Relaxed structures: Ag4SnSiS2Te4

A uniaxial stress strained Ag4SnSiS2Te4 along [010]. Positive strain is tensile. Indices refer to the conventional cell of the ordered crystal (Cm). The atoms and the rest of the lattice relaxed, so that the only stress is the imposed one.

Ag4SnSiS2Te4 (Cm), +1.2% uniaxial strain along [010], relaxed in HSE06 (VASP):
{"group": "Cm", "cell": {"a": 7.427, "b": 13.538, "c": 6.877, "beta": 91.77}, "sites": [["Ag", "4b", 0.1673, 0.1492, 0.4967], ["Ag", "4b", 0.3373, 0.3625, 0.9996], ["S", "2a", 0.1506, 0.5, 0.826], ["S", "2a", 0.3676, 0, 0.379], ["Si", "2a", 0.143, 0.5, 0.5004], ["Sn", "2a", 0.3552, 0, 0.9988], ["Te", "4b", 0.1903, 0.1702, 0.8986], ["Te", "4b", 0.297, 0.347, 0.3956]]}

Ag4SnSiS2Te4 (Cm), +1.2% uniaxial strain along [010], relaxed in PBEsol (GPAW):
{"group": "Cm", "cell": {"a": 7.232, "b": 13.177, "c": 6.912, "beta": 92.54}, "sites": [["Ag", "4b", 0.1769, 0.1502, 0.5005], ["Ag", "4b", 0.3263, 0.3591, 0.0011], ["S", "2a", 0.1604, 0.5, 0.8248], ["S", "2a", 0.3585, 0, 0.3873], ["Si", "2a", 0.1472, 0.5, 0.5014], ["Sn", "2a", 0.3595, 0, 0.0051], ["Te", "4b", 0.1786, 0.1721, 0.8919], ["Te", "4b", 0.3054, 0.3429, 0.3898]]}

Ag4SnSiS2Te4 (Cm), +1.2% uniaxial strain along [010], relaxed in r2SCAN (VASP):
{"group": "Cm", "cell": {"a": 7.364, "b": 13.428, "c": 6.929, "beta": 92.42}, "sites": [["Ag", "4b", 0.1695, 0.1486, 0.4983], ["Ag", "4b", 0.3364, 0.3631, 0.0018], ["S", "2a", 0.1544, 0.5, 0.823], ["S", "2a", 0.3629, 0, 0.3828], ["Si", "2a", 0.143, 0.5, 0.5011], ["Sn", "2a", 0.3576, 0, 0.0009], ["Te", "4b", 0.1877, 0.1715, 0.8957], ["Te", "4b", 0.2975, 0.3455, 0.393]]}

Ag4SnSiS2Te4 (Cm), +2.4% uniaxial strain along [010], relaxed in HSE06 (VASP):
{"group": "Cm", "cell": {"a": 7.392, "b": 13.698, "c": 6.851, "beta": 91.89}, "sites": [["Ag", "4b", 0.1654, 0.149, 0.4963], ["Ag", "4b", 0.339, 0.3625, 0.9988], ["S", "2a", 0.1531, 0.5, 0.8268], ["S", "2a", 0.3651, 0, 0.3796], ["Si", "2a", 0.1424, 0.5, 0.5001], ["Sn", "2a", 0.3556, 0, 0.9985], ["Te", "4b", 0.1941, 0.1698, 0.8996], ["Te", "4b", 0.2934, 0.3474, 0.3954]]}

Ag4SnSiS2Te4 (Cm), +2.4% uniaxial strain along [010], relaxed in PBEsol (GPAW):
{"group": "Cm", "cell": {"a": 7.187, "b": 13.333, "c": 6.889, "beta": 92.82}, "sites": [["Ag", "4b", 0.1755, 0.1504, 0.4995], ["Ag", "4b", 0.328, 0.3585, 0.0001], ["S", "2a", 0.164, 0.5, 0.8259], ["S", "2a", 0.3546, 0, 0.3884], ["Si", "2a", 0.146, 0.5, 0.5015], ["Sn", "2a", 0.3609, 0, 0.0055], ["Te", "4b", 0.1829, 0.1718, 0.8927], ["Te", "4b", 0.3008, 0.3433, 0.3897]]}

Ag4SnSiS2Te4 (Cm), +2.4% uniaxial strain along [010], relaxed in r2SCAN (VASP):
{"group": "Cm", "cell": {"a": 7.325, "b": 13.587, "c": 6.901, "beta": 92.53}, "sites": [["Ag", "4b", 0.168, 0.1486, 0.4974], ["Ag", "4b", 0.3379, 0.3626, 0.0009], ["S", "2a", 0.1571, 0.5, 0.8242], ["S", "2a", 0.3601, 0, 0.3835], ["Si", "2a", 0.1423, 0.5, 0.501], ["Sn", "2a", 0.358, 0, 0.0008], ["Te", "4b", 0.1916, 0.1711, 0.8965], ["Te", "4b", 0.2938, 0.3459, 0.393]]}

Ag4SnSiS2Te4 (Cm), +3.6% uniaxial strain along [010], relaxed in HSE06 (VASP):
{"group": "Cm", "cell": {"a": 7.358, "b": 13.859, "c": 6.823, "beta": 91.93}, "sites": [["Ag", "4b", 0.1631, 0.1481, 0.4962], ["Ag", "4b", 0.3408, 0.3626, 0.998], ["S", "2a", 0.1554, 0.5, 0.8275], ["S", "2a", 0.3632, 0, 0.3798], ["Si", "2a", 0.1423, 0.5, 0.4996], ["Sn", "2a", 0.3558, 0, 0.998], ["Te", "4b", 0.1979, 0.1695, 0.9005], ["Te", "4b", 0.2899, 0.3477, 0.3954]]}

Ag4SnSiS2Te4 (Cm), +3.6% uniaxial strain along [010], relaxed in PBEsol (GPAW):
{"group": "Cm", "cell": {"a": 7.15, "b": 13.489, "c": 6.86, "beta": 92.83}, "sites": [["Ag", "4b", 0.1742, 0.1501, 0.4985], ["Ag", "4b", 0.3291, 0.3584, 0.9993], ["S", "2a", 0.1665, 0.5, 0.8273], ["S", "2a", 0.3526, 0, 0.3886], ["Si", "2a", 0.1458, 0.5, 0.5014], ["Sn", "2a", 0.3606, 0, 0.0048], ["Te", "4b", 0.1865, 0.1718, 0.8936], ["Te", "4b", 0.2974, 0.3435, 0.3901]]}

Ag4SnSiS2Te4 (Cm), +3.6% uniaxial strain along [010], relaxed in r2SCAN (VASP):
{"group": "Cm", "cell": {"a": 7.287, "b": 13.746, "c": 6.871, "beta": 92.64}, "sites": [["Ag", "4b", 0.1657, 0.1478, 0.497], ["Ag", "4b", 0.3404, 0.3629, 0.0004], ["S", "2a", 0.1595, 0.5, 0.8252], ["S", "2a", 0.3574, 0, 0.3838], ["Si", "2a", 0.1417, 0.5, 0.5007], ["Sn", "2a", 0.358, 0, 0.0002], ["Te", "4b", 0.196, 0.171, 0.8973], ["Te", "4b", 0.2897, 0.3462, 0.3929]]}

Ag4SnSiS2Te4 (Cm), +3.6% uniaxial strain along [010], other dimensions held, relaxed in HSE06 (VASP):
{"group": "Cm", "cell": {"a": 7.466, "b": 13.859, "c": 6.9, "beta": 91.72}, "sites": [["Ag", "4b", 0.1635, 0.1486, 0.498], ["Ag", "4b", 0.3384, 0.3614, 0.9988], ["S", "2a", 0.1526, 0.5, 0.8257], ["S", "2a", 0.3686, 0, 0.378], ["Si", "2a", 0.1432, 0.5, 0.4993], ["Sn", "2a", 0.3565, 0, 0.9973], ["Te", "4b", 0.194, 0.1682, 0.9], ["Te", "4b", 0.2937, 0.3484, 0.3956]]}

Ag4SnSiS2Te4 (Cm), +3.6% uniaxial strain along [010], other dimensions held, relaxed in PBEsol (GPAW):
{"group": "Cm", "cell": {"a": 7.272, "b": 13.489, "c": 6.938, "beta": 92.48}, "sites": [["Ag", "4b", 0.176, 0.1506, 0.4993], ["Ag", "4b", 0.3253, 0.3565, 0.999], ["S", "2a", 0.1635, 0.5, 0.8274], ["S", "2a", 0.359, 0, 0.3887], ["Si", "2a", 0.1475, 0.5, 0.5024], ["Sn", "2a", 0.3596, 0, 0.0042], ["Te", "4b", 0.181, 0.1705, 0.8925], ["Te", "4b", 0.3029, 0.3443, 0.3905]]}

Ag4SnSiS2Te4 (Cm), +3.6% uniaxial strain along [010], other dimensions held, relaxed in r2SCAN (VASP):
{"group": "Cm", "cell": {"a": 7.404, "b": 13.746, "c": 6.953, "beta": 92.32}, "sites": [["Ag", "4b", 0.1676, 0.1485, 0.4983], ["Ag", "4b", 0.3356, 0.3608, 0.0002], ["S", "2a", 0.1568, 0.5, 0.824], ["S", "2a", 0.3639, 0, 0.383], ["Si", "2a", 0.1434, 0.5, 0.501], ["Sn", "2a", 0.3583, 0, 0.9997], ["Te", "4b", 0.1905, 0.1695, 0.8967], ["Te", "4b", 0.2951, 0.347, 0.3935]]}
